Hf2Nb2VC5 (R3m)

The starting structure is that of HfC (Fm-3m), with 2/5 of the Hf replaced by Nb and 1/5 of the Hf replaced by V in one ordered arrangement.

The geometry is from PBEsol (VASP, 520 eV cutoff) under symmetry constraints. Values from the machine-learned potential PET-MAD-S 1.6 follow a separate relaxation.

Computing times, on virtual CPUs of a shared server
Method | k-points | One run
PBEsol (VASP) | 11×11×11 | 3.6 min on 8 CPUs
SCAN (VASP) | 11×11×11 | 6.6 min on 12 CPUs
PET-MAD-S 1.6 | n/a | under 1 s on 1 CPU
One run is the wall time to compute the 10-atom cell from scratch, at fixed geometry with those k-points, plus any analysis of its bands, orbitals and charges, which differs between methods.

The density of states is a broadened average over interpolated bands, and can be 20% or more from the value at the Fermi level itself. The formation energy's elemental references include diamond-cubic C. The k-mesh alone can make changes of about 3% in the density of states, so its trend here is hardly resolved.

data_Hf2Nb2VC5
_symmetry_space_group_name_H-M 'R3m'
_symmetry_Int_Tables_number 160
_cell_length_a 3.154
_cell_length_b 3.154
_cell_length_c 38.341
_cell_angle_alpha 90
_cell_angle_beta 90
_cell_angle_gamma 120
loop_
_atom_site_label
_atom_site_fract_x
_atom_site_fract_y
_atom_site_fract_z
C1 0 0 0.2976
C2 0 0 0.9053
C3 0 0 0.5016
C4 0 0 0.0976
C5 0 0 0.6976
V1 0 0 0.6019
Nb1 0 0 0.9971
Nb2 0 0 0.3975
Hf1 0 0 0.2038
Hf2 0 0 0.8

At 0 K, PET-MAD-S 1.6 finds no imaginary vibration in a supercell of 40 atoms.

Property | Method and value
Formation energy (eV/atom) | PBEsol gives −0.741, PET-MAD-S 1.6 gives −0.828
Volume per atom (Å³) | PBEsol gives 11.01, PET-MAD-S 1.6 gives 11.27
Bulk modulus (GPa) | PET-MAD-S 1.6 gives 246
Density of states at E_F (states/eV per atom) | PBEsol gives 0.34

It has no band gap in PBEsol, and the states at the Fermi level are mainly V d and Nb d.